Relaxed structures: CoCuAl

Films of CoCuAl with (110) faces were cut to different thicknesses. Each has the bulk's composition, and bare surfaces. The in-plane lattice was held at the bulk's, and all atoms relaxed.

The (110) surface of CoCuAl (F-43m), 3.9 Å film, spin-polarized, relaxed in PBEsol (VASP):
6
Lattice="5.4652 0 0 0 3.8645 0 0 0 14.9336" pbc="T T F"
Cu 5.328 1.932 6.154
Al 1.421 0 6.588
Co 4.181 0 7.008
Co 1.448 1.932 7.925
Al 4.154 1.932 8.346
Cu 2.596 0 8.779

The (110) surface of CoCuAl (F-43m), 5.8 Å film, spin-polarized, relaxed in PBEsol (VASP):
9
Lattice="5.4652 0 0 0 3.8645 0 0 0 16.8672" pbc="T T F"
Cu 5.381 1.932 6.161
Co 4.122 0 6.547
Al 1.036 0 6.989
Cu 2.927 0 8.434
Co 1.573 1.932 8.434
Al 4.48 1.932 8.434
Al 1.036 0 9.878
Co 4.122 0 10.321
Cu 5.381 1.932 10.706

The (110) surface of CoCuAl (F-43m), 7.7 Å film, spin-polarized, relaxed in PBEsol (VASP):
12
Lattice="5.4652 0 0 0 3.8645 0 0 0 18.8008" pbc="T T F"
Co 2.378 1.932 6.592
Cu 4.787 1.932 6.565
Al 0.735 0 6.966
Co 3.076 0 7.715
Cu 1.267 1.932 8.598
Al 4.153 1.932 8.845
Al 1.42 0 9.955
Cu 4 0 10.203
Co 0.343 1.932 11.086
Al 3.468 1.932 11.835
Cu 2.055 0 12.235
Co 5.11 0 12.209

The (110) surface of CoCuAl (F-43m), 9.7 Å film, spin-polarized, relaxed in PBEsol (VASP):
15
Lattice="5.4652 0 0 0 3.8645 0 0 0 20.7344" pbc="T T F"
Cu 5.43 1.932 6.103
Co 4.099 0 6.524
Al 0.792 0 7.343
Al 4.318 1.932 8.242
Cu 2.887 0 8.445
Co 1.551 1.932 8.599
Al 1.418 0 10.367
Co 4.16 0 10.367
Cu 5.454 1.932 10.367
Co 1.551 1.932 12.136
Cu 2.887 0 12.29
Al 4.318 1.932 12.493
Al 0.792 0 13.391
Co 4.099 0 14.211
Cu 5.43 1.932 14.631
